Computed properties of Eu10MgCd (I4/mmm)

This crystal was derived from Ca5Mg (P4/mmm) by replacing 50% of the Mg by Cd in an ordered pattern, then replacing Ca by Eu.

How was it computed?
The geometry is from PBEsol (our DFT code, 420 eV cutoff) under symmetry constraints. Values from the machine-learned potential MACE-MPA-0 and r2SCAN (our DFT code) follow a separate relaxation.

Computing times, on virtual CPUs of a shared AMD EPYC server
Method | k-points | One run
PBEsol (our DFT code) | 5×5×5 | 2 min on 2 CPUs
r2SCAN (our DFT code) | 5×5×5 | 4.1 min on 6 CPUs
v2-sregTM (VASP) | 5×5×5 | not given
MACE-MPA-0 | n/a | under 1 s on 1 CPU
One run is the wall time to compute the 12-atom cell from scratch, at fixed geometry with those k-points, plus any analysis of its bands, orbitals and charges, which differs between methods.

PBEsol: Without U the 4f levels lie too near the Fermi level. r2SCAN: Without U the 4f levels lie too near the Fermi level. The density of states is a broadened average over interpolated bands, and can be 20% or more from the value at the Fermi level itself. Bulk Eu10MgCd was computed with parallel spins. At its relaxed geometry under PBEsol, the lower of two antiparallel starts ends within 15 meV per magnetic atom, so the true order is left open.

Where are the atoms?
Tetragonal, I4/mmm (No. 139), with a = 5.394 Å, c = 28.806 Å
Cd 2b (0, 0, 1/2)
Mg 2a (0, 0, 0)
Eu 4d (0, 1/2, 1/4), 8g (0, 1/2, 0.0677), 4e (0, 0, 0.3411), 4e (0, 0, 0.1582)

What does the calculation predict?
Property | PBEsol | MACE-MPA-0 | r2SCAN
Formation energy (eV/atom) | −0.096 | −0.075 | −0.100
Spin moment per atom (μB) | 6.26 | n/a | 6.49
Volume per atom (Å³) | 34.93 | 39.44 | 38.60
Bulk modulus (GPa) | 19 | 15 | 15
Density of states within 0.4 eV of E_F (states/eV per atom) | 3.70 | n/a | 2.43
Shear modulus (GPa) | 14 | 12 | 11

It has no band gap in PBEsol, and the states at the Fermi level are mainly Eu f and Eu d.

What is known of its stability?
At 0 K, PBEsol finds no imaginary vibration at the zone centre, though r2SCAN finds it unstable, with imaginary vibration at the zone centre (down to 28i cm⁻¹).